Relaxed structures: TaNiGa

One point defect at a time was put into TaNiGa: Ni vacancy; Ga vacancy; Ta-on-Ga antisite. The perfect cell has 24 atoms. Its lattice was held, and the atoms relaxed.

A neutral Ni vacancy in TaNiGa (F-43m), 24-atom cell, relaxed in r2SCAN:
{"group": "F-43m", "cell": {"a": 11.398}, "sites": [["Ga", "16e", 0.1224, 0.1224, 0.3776], ["Ga", "16e", 0.1243, 0.1243, 0.8757], ["Ni", "4c", 0.25, 0.25, 0.25], ["Ni", "24f", 0, 0, 0.251], ["Ta", "16e", 0.1262, 0.1262, 0.1262], ["Ta", "16e", 0.1331, 0.1331, 0.6331]]}

A neutral Ni vacancy in TaNiGa (F-43m), 24-atom cell, relaxed in PBEsol:
{"group": "F-43m", "cell": {"a": 11.355}, "sites": [["Ga", "16e", 0.1224, 0.1224, 0.3776], ["Ga", "16e", 0.1243, 0.1243, 0.8757], ["Ni", "4c", 0.25, 0.25, 0.25], ["Ni", "24f", 0, 0, 0.251], ["Ta", "16e", 0.1262, 0.1262, 0.1262], ["Ta", "16e", 0.1333, 0.1333, 0.6333]]}

A neutral Ga vacancy in TaNiGa (F-43m), 24-atom cell, spin-polarized, relaxed in r2SCAN:
{"group": "F-43m", "cell": {"a": 11.398}, "sites": [["Ga", "4c", 0.25, 0.25, 0.25], ["Ga", "24f", 0, 0, 0.2484], ["Ni", "16e", 0.1242, 0.1242, 0.6242], ["Ni", "16e", 0.1255, 0.1255, 0.1255], ["Ta", "4a", 0, 0, 0], ["Ta", "4b", 0, 0, 0.5], ["Ta", "24g", 0.0015, 0.25, 0.75]]}

A neutral Ga vacancy in TaNiGa (F-43m), 24-atom cell, spin-polarized, relaxed in PBEsol:
{"group": "F-43m", "cell": {"a": 11.355}, "sites": [["Ga", "4c", 0.25, 0.25, 0.25], ["Ga", "24f", 0, 0, 0.2485], ["Ni", "16e", 0.1245, 0.1245, 0.6245], ["Ni", "16e", 0.1255, 0.1255, 0.1255], ["Ta", "4a", 0, 0, 0], ["Ta", "4b", 0, 0, 0.5], ["Ta", "24g", 0.0014, 0.25, 0.75]]}

A neutral Ta-on-Ga antisite in TaNiGa (F-43m), 24-atom cell, spin-polarized, relaxed in r2SCAN:
{"group": "F-43m", "cell": {"a": 11.398}, "sites": [["Ga", "4c", 0.25, 0.25, 0.25], ["Ga", "24f", 0, 0, 0.2501], ["Ni", "16e", 0.1243, 0.1243, 0.1243], ["Ni", "16e", 0.1244, 0.1244, 0.6244], ["Ta", "4a", 0, 0, 0], ["Ta", "4b", 0, 0, 0.5], ["Ta", "4d", 0.25, 0.25, 0.75], ["Ta", "24g", 0.0038, 0.25, 0.25]]}

A neutral Ta-on-Ga antisite in TaNiGa (F-43m), 24-atom cell, spin-polarized, relaxed in PBEsol:
{"group": "F-43m", "cell": {"a": 11.355}, "sites": [["Ga", "4c", 0.25, 0.25, 0.25], ["Ga", "24f", 0, 0, 0.2498], ["Ni", "16e", 0.1241, 0.1241, 0.6241], ["Ni", "16e", 0.1243, 0.1243, 0.1243], ["Ta", "4a", 0, 0, 0], ["Ta", "4b", 0, 0, 0.5], ["Ta", "4d", 0.25, 0.25, 0.75], ["Ta", "24g", 0.0032, 0.25, 0.25]]}
